Triclinic Gd3Co2Sn7 from first principles

The starting structure is that of Ho3Co2Si7 (Amm2), with Ho replaced by Gd, and Si replaced by Sn.

Method
VASP relaxed the atoms and the lattice in PBE+U, with PBE PAW potentials (Co, Sn_d, Gd), a 520 eV cutoff, Gaussian smearing of 0.1 eV, U = 6 eV on Gd f and 4×4×2 k-points along the computed cell's own vectors. The spins are collinear and spin–orbit coupling is left out, so no moment has an orbital part. An atom's moment is the part within a sphere round it, so the atoms' moments needn't add up to the cell's. In a test, a search of spin orders like the one below ended with antiparallel spins for three in four known antiferromagnets, and with parallel ones for seven in eight ferromagnets.

Computing times, on virtual CPUs of a shared server
Method | k-points | Work | Runs | Total CPU time
PBE+U (VASP) | 4×4×2 | 1 cell of 24 atoms, relaxed | 9 | 62 h
A total includes any relaxation, mostly from another method's geometry, and further runs for band edges, spin states, other properties or references, whose cells and meshes can differ.

The relaxed crystal lies within 0.1 Å of the higher symmetry P2/m. In a test of crystals so near a higher symmetry, about one in twenty had stopped over 1 meV per atom short of its minimum. The PBE+U formation energy is against the pure elements, each relaxed by the same method, and has no fitted corrections. In a test on known compounds, such values lay typically 0.05 eV per atom from measured enthalpies, and over 0.18 in one case of ten. It doesn't show whether the crystal is stable against other compounds.

Structure
The crystal is triclinic (P-1). Its 24-atom cell in POSCAR format:
Gd3Co2Sn7
1.0
-4.5325 4.5654 -0.0018
4.5288 4.5617 0.001
-0.0032 -2.2807 -13.6766
Co Sn Gd
4 14 6
Direct
0.6714 0.6711 0.6905
0.5456 0.5459 0.1773
0.1714 0.1711 0.6905
0.0456 0.0459 0.1773
0.8142 0.8141 0.252
0.716 0.7187 0.8694
0.3135 0.8138 0.2532
0.0009 0.9982 0.9984
0.9028 0.9029 0.6158
0.6085 0.1085 0.4339
0.4035 0.9031 0.6145
0.3142 0.3141 0.252
0.216 0.2187 0.8694
0.8135 0.3138 0.2532
0.5009 0.4982 0.9984
0.4028 0.4029 0.6158
0.1085 0.6085 0.4339
0.9035 0.4031 0.6145
0.7002 0.2014 0.8028
0.5167 0.0155 0.0649
0.6085 0.6085 0.4339
0.2002 0.7014 0.8028
0.0167 0.5155 0.0649
0.1085 0.1085 0.4339

Spin moments in μB, in the same order of atoms:
PBE+U: −0.03 −0.03 0.03 0.03 0.00 0.00 0.00 0.00 0.00 0.00 0.00 0.00 0.00 0.00 0.00 0.00 0.00 0.00 6.94 6.94 6.92 −6.94 −6.94 −6.92

Results
Net spin moment of the 24-atom cell: PBE+U gives 0.00 μB
Formation energy: PBE+U gives −0.449 eV/atom
Volume: PBE+U gives 23.56 Å³ per atom

In PBE+U the state given has antiparallel spins that cancel, and no gap or one of under 0.1 eV. Its spins started with sizes of 7 μB on Gd. The cell was doubled to hold this order. The crystal was first relaxed from a start with the spin of Gd opposed to those of the 3d metals, and two other patterns of signs were then tried at that geometry. The lower lay 3 meV per atom of Gd below the first state, so it was relaxed in its turn and is the one given. The first had parallel spins, with a net moment of 42.68 μB for this cell. So small a difference leaves the true order open. The relaxation kept the symmetry of the atoms and their starting spins. Any distortions of under 0.02 Å were then averaged out. The crystal started in the space group Amm2 and ended in P-1. That change may belong to this one state at 0 K, and need not be seen in a sample.